Relaxed structures: NaLi2IrH6

In NaLi2IrH6, every Na atom was replaced by K, Cu or Ag. Each began in the structure of NaLi2IrH6, and the atoms and the lattice relaxed within its symmetry.

NaLi2IrH6 (P-3m1), unstable to distortion according to a learned potential, relaxed in PBEsol (Quantum ESPRESSO):
{"group": "P-3m1", "cell": {"a": 4.771, "c": 5.793}, "sites": [["H", "6i", 0.1628, 0.3256, 0.6708], ["Ir", "1b", 0, 0, 0.5], ["Li", "2d", "1/3", "2/3", 0.4385], ["Na", "1a", 0, 0, 0]]}

NaLi2IrH6 (P-3m1), unstable to distortion according to a learned potential, relaxed in r2SCAN (VASP):
{"group": "P-3m1", "cell": {"a": 4.812, "c": 5.772}, "sites": [["H", "6i", 0.1608, 0.3215, 0.672], ["Ir", "1b", 0, 0, 0.5], ["Li", "2d", "1/3", "2/3", 0.4449], ["Na", "1a", 0, 0, 0]]}

NaLi2IrH6 (P-3m1), unstable to distortion according to a learned potential, relaxed in SG4 (VASP):
{"group": "P-3m1", "cell": {"a": 4.762, "c": 5.8}, "sites": [["H", "6i", 0.163, 0.326, 0.6712], ["Ir", "1b", 0, 0, 0.5], ["Li", "2d", "1/3", "2/3", 0.4376], ["Na", "1a", 0, 0, 0]]}

NaLi2IrH6 (P-3m1), unstable to distortion according to a learned potential, relaxed in LDA (ABINIT):
{"group": "P-3m1", "cell": {"a": 4.701, "c": 5.694}, "sites": [["H", "6i", 0.1649, 0.3298, 0.6723], ["Ir", "1b", 0, 0, 0.5], ["Li", "2d", "1/3", "2/3", 0.4352], ["Na", "1a", 0, 0, 0]]}

KLi2IrH6 (P-3m1), unstable to distortion according to a learned potential, relaxed in PBEsol (Quantum ESPRESSO):
{"group": "P-3m1", "cell": {"a": 4.797, "c": 6.549}, "sites": [["H", "6i", 0.1607, 0.3213, 0.6534], ["Ir", "1b", 0, 0, 0.5], ["K", "1a", 0, 0, 0], ["Li", "2d", "1/3", "2/3", 0.4554]]}

KLi2IrH6 (P-3m1), unstable to distortion according to a learned potential, relaxed in r2SCAN (VASP):
{"group": "P-3m1", "cell": {"a": 4.852, "c": 6.611}, "sites": [["H", "6i", 0.158, 0.316, 0.6526], ["Ir", "1b", 0, 0, 0.5], ["K", "1a", 0, 0, 0], ["Li", "2d", "1/3", "2/3", 0.4686]]}

KLi2IrH6 (P-3m1), unstable to distortion according to a learned potential, relaxed in SG4 (VASP):
{"group": "P-3m1", "cell": {"a": 4.79, "c": 6.562}, "sites": [["H", "6i", 0.1609, 0.3218, 0.6535], ["Ir", "1b", 0, 0, 0.5], ["K", "1a", 0, 0, 0], ["Li", "2d", "1/3", "2/3", 0.4546]]}

KLi2IrH6 (P-3m1), unstable to distortion according to a learned potential, relaxed in LDA (SIESTA):
{"group": "P-3m1", "cell": {"a": 4.736, "c": 6.446}, "sites": [["H", "6i", 0.1622, 0.3244, 0.6555], ["Ir", "1b", 0, 0, 0.5], ["K", "1a", 0, 0, 0], ["Li", "2d", "1/3", "2/3", 0.4493]]}

CuLi2IrH6 (P-3m1), unstable to distortion according to a learned potential, relaxed in PBEsol (Quantum ESPRESSO):
{"group": "P-3m1", "cell": {"a": 4.682, "c": 4.933}, "sites": [["Cu", "1a", 0, 0, 0], ["H", "6i", 0.1637, 0.3274, 0.7096], ["Ir", "1b", 0, 0, 0.5], ["Li", "2d", "1/3", "2/3", 0.3784]]}

CuLi2IrH6 (P-3m1), unstable to distortion according to a learned potential, relaxed in r2SCAN (VASP):
{"group": "P-3m1", "cell": {"a": 4.727, "c": 4.969}, "sites": [["Cu", "1a", 0, 0, 0], ["H", "6i", 0.1619, 0.3239, 0.7069], ["Ir", "1b", 0, 0, 0.5], ["Li", "2d", "1/3", "2/3", 0.3874]]}

CuLi2IrH6 (P-3m1), unstable to distortion according to a learned potential, relaxed in SG4 (VASP):
{"group": "P-3m1", "cell": {"a": 4.683, "c": 4.94}, "sites": [["Cu", "1a", 0, 0, 0], ["H", "6i", 0.164, 0.328, 0.709], ["Ir", "1b", 0, 0, 0.5], ["Li", "2d", "1/3", "2/3", 0.3776]]}

CuLi2IrH6 (P-3m1), unstable to distortion according to a learned potential, relaxed in LDA (SIESTA):
{"group": "P-3m1", "cell": {"a": 4.622, "c": 4.902}, "sites": [["Cu", "1a", 0, 0, 0], ["H", "6i", 0.1653, 0.3306, 0.711], ["Ir", "1b", 0, 0, 0.5], ["Li", "2d", "1/3", "2/3", 0.3701]]}

AgLi2IrH6 (P-3m1), unstable to distortion according to a learned potential, relaxed in PBEsol (Quantum ESPRESSO):
{"group": "P-3m1", "cell": {"a": 4.724, "c": 5.347}, "sites": [["Ag", "1a", 0, 0, 0], ["H", "6i", 0.1674, 0.3347, 0.6808], ["Ir", "1b", 0, 0, 0.5], ["Li", "2d", "1/3", "2/3", 0.3929]]}

AgLi2IrH6 (P-3m1), unstable to distortion according to a learned potential, relaxed in r2SCAN (VASP):
{"group": "P-3m1", "cell": {"a": 4.757, "c": 5.413}, "sites": [["Ag", "1a", 0, 0, 0], ["H", "6i", 0.1658, 0.3315, 0.6778], ["Ir", "1b", 0, 0, 0.5], ["Li", "2d", "1/3", "2/3", 0.4004]]}

AgLi2IrH6 (P-3m1), unstable to distortion according to a learned potential, relaxed in SG4 (VASP):
{"group": "P-3m1", "cell": {"a": 4.717, "c": 5.349}, "sites": [["Ag", "1a", 0, 0, 0], ["H", "6i", 0.1678, 0.3355, 0.6807], ["Ir", "1b", 0, 0, 0.5], ["Li", "2d", "1/3", "2/3", 0.3915]]}

AgLi2IrH6 (P-3m1), unstable to distortion according to a learned potential, relaxed in LDA (ABINIT):
{"group": "P-3m1", "cell": {"a": 4.656, "c": 5.285}, "sites": [["Ag", "1a", 0, 0, 0], ["H", "6i", 0.1692, 0.3384, 0.6822], ["Ir", "1b", 0, 0, 0.5], ["Li", "2d", "1/3", "2/3", 0.3902]]}

CuLi2IrH6 (P-3m1), held on the lattice of NaLi2IrH6, relaxed in HSE06 (VASP):
{"group": "P-3m1", "cell": {"a": 4.813, "c": 5.8}, "sites": [["Cu", "1a", 0, 0, 0], ["H", "6i", 0.1581, 0.3162, 0.6786], ["Ir", "1b", 0, 0, 0.5], ["Li", "2d", "1/3", "2/3", 0.4303]]}

CuLi2IrH6 (P-3m1), held on the lattice of NaLi2IrH6, relaxed in PBEsol (Quantum ESPRESSO):
{"group": "P-3m1", "cell": {"a": 4.771, "c": 5.793}, "sites": [["Cu", "1a", 0, 0, 0], ["H", "6i", 0.1591, 0.3182, 0.6819], ["Ir", "1b", 0, 0, 0.5], ["Li", "2d", "1/3", "2/3", 0.4174]]}

CuLi2IrH6 (P-3m1), held on the lattice of NaLi2IrH6, relaxed in r2SCAN (VASP):
{"group": "P-3m1", "cell": {"a": 4.811, "c": 5.771}, "sites": [["Cu", "1a", 0, 0, 0], ["H", "6i", 0.1579, 0.3157, 0.6815], ["Ir", "1b", 0, 0, 0.5], ["Li", "2d", "1/3", "2/3", 0.4241]]}

CuLi2IrH6 (P-3m1), held on the lattice of NaLi2IrH6, relaxed in SG4 (VASP):
{"group": "P-3m1", "cell": {"a": 4.763, "c": 5.803}, "sites": [["Cu", "1a", 0, 0, 0], ["H", "6i", 0.1596, 0.3191, 0.6812], ["Ir", "1b", 0, 0, 0.5], ["Li", "2d", "1/3", "2/3", 0.4155]]}

CuLi2IrH6 (P-3m1), held on the lattice of NaLi2IrH6, relaxed in LDA (SIESTA):
{"group": "P-3m1", "cell": {"a": 4.713, "c": 5.689}, "sites": [["Cu", "1a", 0, 0, 0], ["H", "6i", 0.1592, 0.3184, 0.688], ["Ir", "1b", 0, 0, 0.5], ["Li", "2d", "1/3", "2/3", 0.4105]]}
